Relaxed structures: Au2Al

In Au2Al, every Al atom was replaced by Mg, Ga or In. Each began in the structure of Au2Al, and the atoms and the lattice relaxed within its symmetry.

Au2Al (I4/mmm), relaxed in PBEsol+D3(BJ) (GPAW):
{"group": "I4/mmm", "cell": {"a": 3.283, "c": 8.77}, "sites": [["Al", "2a", 0, 0, 0], ["Au", "4e", 0, 0, 0.3437]]}

Au2Al (I4/mmm), relaxed in LAK (VASP):
{"group": "I4/mmm", "cell": {"a": 3.368, "c": 9.099}, "sites": [["Al", "2a", 0, 0, 0], ["Au", "4e", 0, 0, 0.347]]}

Au2Al (I4/mmm), relaxed in rev-vdW-DF2 (CP2K):
{"group": "I4/mmm", "cell": {"a": 3.355, "c": 8.83}, "sites": [["Al", "2a", 0, 0, 0], ["Au", "4e", 0, 0, 0.3434]]}

Au2Mg (I4/mmm), relaxed in PBEsol (VASP):
{"group": "I4/mmm", "cell": {"a": 3.41, "c": 8.863}, "sites": [["Au", "4e", 0, 0, 0.3386], ["Mg", "2a", 0, 0, 0]]}

Au2Mg (I4/mmm), relaxed in PBEsol+D3(BJ) (GPAW):
{"group": "I4/mmm", "cell": {"a": 3.343, "c": 8.912}, "sites": [["Au", "4e", 0, 0, 0.34], ["Mg", "2a", 0, 0, 0]]}

Au2Mg (I4/mmm), relaxed in LAK (VASP):
{"group": "I4/mmm", "cell": {"a": 3.463, "c": 9.323}, "sites": [["Au", "4e", 0, 0, 0.3444], ["Mg", "2a", 0, 0, 0]]}

Au2Ga (I4/mmm), unstable to distortion according to a learned potential, relaxed in PBEsol (VASP):
{"group": "I4/mmm", "cell": {"a": 3.361, "c": 8.836}, "sites": [["Au", "4e", 0, 0, 0.3406], ["Ga", "2a", 0, 0, 0]]}

Au2Ga (I4/mmm), unstable to distortion according to a learned potential, relaxed in PBEsol+D3(BJ) (GPAW):
{"group": "I4/mmm", "cell": {"a": 3.32, "c": 8.831}, "sites": [["Au", "4e", 0, 0, 0.3413], ["Ga", "2a", 0, 0, 0]]}

Au2Ga (I4/mmm), unstable to distortion according to a learned potential, relaxed in LAK (VASP):
{"group": "I4/mmm", "cell": {"a": 3.464, "c": 9.269}, "sites": [["Au", "4e", 0, 0, 0.3435], ["Ga", "2a", 0, 0, 0]]}

Au2Ga (I4/mmm), unstable to distortion according to a learned potential, relaxed in rev-vdW-DF2 (CP2K):
{"group": "I4/mmm", "cell": {"a": 3.421, "c": 8.89}, "sites": [["Au", "4e", 0, 0, 0.3395], ["Ga", "2a", 0, 0, 0]]}

Au2In (I4/mmm), relaxed in PBEsol+D3(BJ) (GPAW):
{"group": "I4/mmm", "cell": {"a": 3.558, "c": 8.54}, "sites": [["Au", "4e", 0, 0, 0.3333], ["In", "2a", 0, 0, 0]]}

Au2In (I4/mmm), relaxed in LAK (VASP):
{"group": "I4/mmm", "cell": {"a": 3.883, "c": 8.553}, "sites": [["Au", "4e", 0, 0, 0.3348], ["In", "2a", 0, 0, 0]]}

Au2In (I4/mmm), relaxed in rev-vdW-DF2 (CP2K):
{"group": "I4/mmm", "cell": {"a": 3.696, "c": 8.561}, "sites": [["Au", "4e", 0, 0, 0.3325], ["In", "2a", 0, 0, 0]]}

Au2In (I4/mmm), held on the lattice of Au2Al, relaxed in r2SCAN (VASP):
{"group": "I4/mmm", "cell": {"a": 3.334, "c": 8.835}, "sites": [["Au", "4e", 0, 0, 0.3353], ["In", "2a", 0, 0, 0]]}

Au2In (I4/mmm), held on the lattice of Au2Al, relaxed in PBEsol+D3(BJ) (GPAW):
{"group": "I4/mmm", "cell": {"a": 3.284, "c": 8.767}, "sites": [["Au", "4e", 0, 0, 0.3359], ["In", "2a", 0, 0, 0]]}

Au2In (I4/mmm), held on the lattice of Au2Al, relaxed in LAK (VASP):
{"group": "I4/mmm", "cell": {"a": 3.368, "c": 9.099}, "sites": [["Au", "4e", 0, 0, 0.3363], ["In", "2a", 0, 0, 0]]}

Au2In (I4/mmm), held on the lattice of Au2Al, relaxed in rev-vdW-DF2 (CP2K):
{"group": "I4/mmm", "cell": {"a": 3.355, "c": 8.831}, "sites": [["Au", "4e", 0, 0, 0.3345], ["In", "2a", 0, 0, 0]]}
